Relaxed structures: TiSnS4

Biaxial strain was applied to a sheet of TiSnS4 in its plane. Positive strain is tensile. Only the atoms relaxed in the strained cells.

A sheet of TiSnS4, -2.4% biaxial strain in its plane, relaxed in PBE (VASP):
6
Lattice="6.1485 0 0 0 3.4641 0 0 0 15.8894" pbc="T T F"
S 4.174 0 6.455
S 0.921 1.732 6.495
Ti 0 0 7.945
Sn 3.074 1.732 7.945
S 1.974 0 9.434
S 5.227 1.732 9.394

A sheet of TiSnS4, -1.2% biaxial strain in its plane, relaxed in PBE (VASP):
6
Lattice="6.2241 0 0 0 3.5067 0 0 0 15.8894" pbc="T T F"
S 4.221 0 6.474
S 0.929 1.753 6.513
Ti 0 0 7.945
Sn 3.112 1.753 7.945
S 2.003 0 9.416
S 5.295 1.753 9.376
